Relaxed structures: MnFe2Al

In MnFe2Al, one Mn atom in 8 was replaced by Cr, Cu or W. All runs used one cell of 32 atoms, in which the atoms and the lattice relaxed.

Cr substituting for Mn in MnFe2Al (I4/mmm), 1 in 8, spin-polarized, relaxed in PBEsol (VASP):
{"group": "I4/mmm", "cell": {"a": 7.906, "c": 11.217}, "sites": [["Al", "4d", 0, 0.5, 0.25], ["Al", "4e", 0, 0, 0.2492], ["Al", "8h", 0.2484, 0.2484, 0], ["Cr", "2b", 0, 0, 0.5], ["Fe", "16n", 0, 0.2485, 0.3765], ["Fe", "16n", 0, 0.2503, 0.1254], ["Mn", "2a", 0, 0, 0], ["Mn", "4c", 0, 0.5, 0], ["Mn", "8f", 0.25, 0.25, 0.25]]}

Cu substituting for Mn in MnFe2Al (I4/mmm), 1 in 8, spin-polarized, relaxed in PBEsol (VASP):
{"group": "I4/mmm", "cell": {"a": 7.926, "c": 11.19}, "sites": [["Al", "4d", 0, 0.5, 0.25], ["Al", "4e", 0, 0, 0.2505], ["Al", "8h", 0.2498, 0.2498, 0.5], ["Cu", "2b", 0, 0, 0.5], ["Fe", "16n", 0, 0.2496, 0.125], ["Fe", "16n", 0, 0.2522, 0.374], ["Mn", "2a", 0, 0, 0], ["Mn", "4c", 0, 0.5, 0], ["Mn", "8f", 0.25, 0.25, 0.25]]}

W substituting for Mn in MnFe2Al (I4/mmm), 1 in 8, spin-polarized, relaxed in PBEsol (VASP):
{"group": "I4/mmm", "cell": {"a": 7.948, "c": 11.267}, "sites": [["Al", "4d", 0, 0.5, 0.25], ["Al", "4e", 0, 0, 0.248], ["Al", "8h", 0.2471, 0.2471, 0], ["Fe", "16n", 0, 0.2507, 0.1258], ["Fe", "16n", 0, 0.253, 0.3744], ["Mn", "2a", 0, 0, 0], ["Mn", "4c", 0, 0.5, 0], ["Mn", "8f", 0.25, 0.25, 0.25], ["W", "2b", 0, 0, 0.5]]}
